Relaxed structures: TiS3

Sheets with different numbers of (001) layers were taken from layered TiS3, stacked as in the bulk. Each sheet stands free in vacuum, and its atoms and in-plane lattice relaxed.

A sheet of TiS3 (P21/m), 1 layer, relaxed in PBE+D3(BJ) (VASP):
8
Lattice="3.3762 0 0 0 4.9185 0 0 0 18.7139" pbc="T T F"
S 0.844 0.749 6.522
S 0.844 2.793 6.521
Ti 2.532 1.771 8.024
S 2.532 4.23 8.915
S 0.844 1.771 9.799
Ti 0.844 4.23 10.69
S 2.532 0.334 12.192
S 2.532 3.208 12.193

A sheet of TiS3 (P21/m), 2 layers, relaxed in PBE+D3(BJ) (VASP):
16
Lattice="3.3751 0 0 0 4.9082 0 0 0 27.3036" pbc="T T F"
S 0.844 0.757 6.504
S 0.844 2.801 6.504
Ti 2.531 1.778 8.006
S 2.531 4.234 8.897
S 0.844 1.777 9.783
Ti 0.844 4.233 10.675
S 2.531 3.192 12.143
S 2.531 0.326 12.193
S 0.844 1.834 15.11
S 0.844 3.877 15.16
Ti 2.531 2.836 16.629
S 2.531 0.384 17.52
S 0.844 2.835 18.406
Ti 0.844 0.382 19.297
S 2.531 1.404 20.799
S 2.531 4.268 20.799
